ErYInCd (F-43m)

This crystal was modelled from ErYHgCd (F-43m; itself made from Er2HgZn by substitution) by replacing Hg by In.

Method
The geometry is from PBEsol (VASP, 500 eV cutoff) under symmetry constraints. Single-point runs followed with r2SCAN (VASP). Values from the machine-learned potential PET-OMat-S follow a separate relaxation.

Computing times, on virtual CPUs of a shared server
Method | k-points | One run
PBEsol (VASP) | 10×10×10 | 2.7 min on 6 CPUs
r2SCAN (VASP) | 10×10×10 | 7.5 min on 4 CPUs
PET-OMat-S | n/a | under 1 s on 1 CPU
One run is the wall time to compute the 4-atom cell from scratch, at fixed geometry with those k-points, plus any analysis of its bands, orbitals and charges, which differs between methods.

The density of states is a broadened average over interpolated bands, and can be 20% or more from the value at the Fermi level itself. PBEsol: Without U the 4f levels lie too near the Fermi level. r2SCAN: Without U the 4f levels lie too near the Fermi level. The Fermi velocity is from interpolated bands, which at times puts it 10 to 20% too low. The spins were started parallel, and another order may lie lower.

Structure
The crystal is cubic (F-43m). Its primitive cell in extended XYZ format, in Å:
4
Lattice="0 3.705 3.705 3.705 0 3.705 3.705 3.705 0" pbc="T T T"
Y 1.852 1.852 1.852
Cd 0 0 0
Er 5.557 5.557 5.557
In 3.705 3.705 3.705

Properties
Property | Method and value
Formation energy (eV/atom) | PBEsol gives −0.502, PET-OMat-S gives −0.431
Spin moment per atom (μB) | PBEsol gives 0.62, r2SCAN gives 0.76
Volume per atom (Å³) | PBEsol gives 25.43, PET-OMat-S gives 26.04
Bulk modulus (GPa) | PET-OMat-S gives 57
Density of states at E_F (states/eV per atom) | PBEsol gives 2.00, r2SCAN gives 1.42
Mean Fermi velocity (10⁵ m/s) | PBEsol gives 1.3, r2SCAN gives 1.9

It has no band gap in PBEsol, and the states at the Fermi level are mainly Er f. All-electron PBEsol in the program FLEUR disagrees on the density of states at E_F, giving 4.78 states/eV per atom.

Stability
At 0 K, PET-OMat-S finds no imaginary vibration in a supercell of 32 atoms.